Relaxed structures: ZrTaNb4N6

Hydrostatic pressure was applied to ZrTaNb4N6. The atoms and the lattice relaxed at each pressure.

ZrTaNb4N6 (C2/m), at 2.5 GPa, relaxed in r2SCAN (VASP):
{"group": "C2/m", "cell": {"a": 16.255, "b": 3.125, "c": 5.42, "beta": 108.3}, "sites": [["N", "4i", 0.0769, 0.5, 0.407], ["N", "4i", 0.0867, 0, 0.9119], ["N", "4i", 0.2404, 0.5, 0.2315], ["Nb", "4i", 0.1669, 0.5, 0.7995], ["Nb", "4i", 0.1671, 0, 0.3613], ["Ta", "2c", 0, 0, 0.5], ["Zr", "2b", 0, 0.5, 0]]}

ZrTaNb4N6 (C2/m), at 2.5 GPa, relaxed in PBEsol (VASP):
{"group": "C2/m", "cell": {"a": 16.126, "b": 3.105, "c": 5.387, "beta": 108.86}, "sites": [["N", "4i", 0.0785, 0.5, 0.4109], ["N", "4i", 0.0881, 0, 0.9151], ["N", "4i", 0.2412, 0.5, 0.2342], ["Nb", "4i", 0.167, 0, 0.3571], ["Nb", "4i", 0.1673, 0.5, 0.8059], ["Ta", "2c", 0, 0, 0.5], ["Zr", "2b", 0, 0.5, 0]]}

ZrTaNb4N6 (C2/m), at 5 GPa, relaxed in r2SCAN (VASP):
{"group": "C2/m", "cell": {"a": 16.215, "b": 3.117, "c": 5.406, "beta": 108.35}, "sites": [["N", "4i", 0.077, 0.5, 0.4072], ["N", "4i", 0.0869, 0, 0.9125], ["N", "4i", 0.2403, 0.5, 0.2314], ["Nb", "4i", 0.167, 0.5, 0.8001], ["Nb", "4i", 0.167, 0, 0.3609], ["Ta", "2c", 0, 0, 0.5], ["Zr", "2b", 0, 0.5, 0]]}

ZrTaNb4N6 (C2/m), at 5 GPa, relaxed in PBEsol (VASP):
{"group": "C2/m", "cell": {"a": 16.085, "b": 3.098, "c": 5.373, "beta": 108.88}, "sites": [["N", "4i", 0.0786, 0.5, 0.411], ["N", "4i", 0.0882, 0, 0.9155], ["N", "4i", 0.2412, 0.5, 0.2342], ["Nb", "4i", 0.167, 0, 0.3569], ["Nb", "4i", 0.1674, 0.5, 0.8064], ["Ta", "2c", 0, 0, 0.5], ["Zr", "2b", 0, 0.5, 0]]}

ZrTaNb4N6 (C2/m), at 7.5 GPa, relaxed in r2SCAN (VASP):
{"group": "C2/m", "cell": {"a": 16.174, "b": 3.109, "c": 5.393, "beta": 108.39}, "sites": [["N", "4i", 0.0771, 0.5, 0.4073], ["N", "4i", 0.087, 0, 0.913], ["N", "4i", 0.2403, 0.5, 0.2312], ["Nb", "4i", 0.167, 0.5, 0.8006], ["Nb", "4i", 0.167, 0, 0.3605], ["Ta", "2c", 0, 0, 0.5], ["Zr", "2b", 0, 0.5, 0]]}

ZrTaNb4N6 (C2/m), at 7.5 GPa, relaxed in PBEsol (VASP):
{"group": "C2/m", "cell": {"a": 16.047, "b": 3.091, "c": 5.36, "beta": 108.9}, "sites": [["N", "4i", 0.0787, 0.5, 0.4111], ["N", "4i", 0.0883, 0, 0.9158], ["N", "4i", 0.2412, 0.5, 0.2341], ["Nb", "4i", 0.1669, 0, 0.3566], ["Nb", "4i", 0.1675, 0.5, 0.8068], ["Ta", "2c", 0, 0, 0.5], ["Zr", "2b", 0, 0.5, 0]]}
